Relaxed structures: Cd2Mn3O5

In Cd2Mn3O5, every Cd atom was replaced by Zn or Hg. Each began in the structure of Cd2Mn3O5, and the atoms and the lattice relaxed within its symmetry.

Zn2Mn3O5 (I4/mmm), held on the lattice of Cd2Mn3O5, spin-polarized, relaxed in PBEsol (VASP):
{"group": "I4/mmm", "cell": {"a": 3.234, "c": 22.523}, "sites": [["Mn", "2b", 0, 0, 0.5], ["Mn", "4e", 0, 0, 0.3034], ["O", "2a", 0, 0, 0], ["O", "4e", 0, 0, 0.1974], ["O", "4e", 0, 0, 0.4017], ["Zn", "4e", 0, 0, 0.0988]]}
